Crystal record: EuCd2Ag3 (Cmmm)

EuCd2Ag3 was modelled from EuAu5 (P6/mmm) by replacing 60% of the Au by Ag in an ordered pattern, then replacing Au by Cd.

How was it computed?
Structure relaxed by PBEsol in the program VASP. Relaxed separately: the machine-learned potential SevenNet-0.

Computing times, on virtual CPUs of a shared server
Method | k-points | One run
PBEsol (VASP) | 8×8×8 | 2.8 min on 16 CPUs
SevenNet-0 | n/a | under 1 s on 1 CPU
One run is the wall time to compute the 6-atom cell from scratch, at fixed geometry with those k-points, plus any analysis of its bands, orbitals and charges, which differs between methods.

The density of states is a broadened average over interpolated bands, and can be 20% or more from the value at the Fermi level itself. The orbitals' densities at the program's own Fermi level add up to more than the PBEsol density of states. Two such values in three are over 10% too low, and some by half. PBEsol: Without U the 4f levels lie too near the Fermi level. The spins were started parallel, and another order may lie lower.

Where are the atoms?
data_EuCd2Ag3
_symmetry_space_group_name_H-M 'Cmmm'
_symmetry_Int_Tables_number 65
_cell_length_a 5.718
_cell_length_b 9.681
_cell_length_c 4.663
_cell_angle_alpha 90
_cell_angle_beta 90
_cell_angle_gamma 90
loop_
_atom_site_label
_atom_site_fract_x
_atom_site_fract_y
_atom_site_fract_z
Eu1 0 0 0
Ag1 0 0.337 0
Cd1 0.25 0.25 0.5
Ag2 0 0.5 0.5

What does the calculation predict?
Property | Method and value
Formation energy (eV/atom) | PBEsol gives −0.222, SevenNet-0 gives −0.251
Spin moment per atom (μB) | PBEsol gives 1.18
Volume per atom (Å³) | PBEsol gives 21.51, SevenNet-0 gives 23.39
Bulk modulus (GPa) | SevenNet-0 gives 61
Density of states at E_F (states/eV per atom) | PBEsol gives 0.88

It has no band gap in PBEsol, and the states at the Fermi level are mainly Eu f.

What is known of its stability?
At 0 K, SevenNet-0 finds a vibration that is very soft or unstable.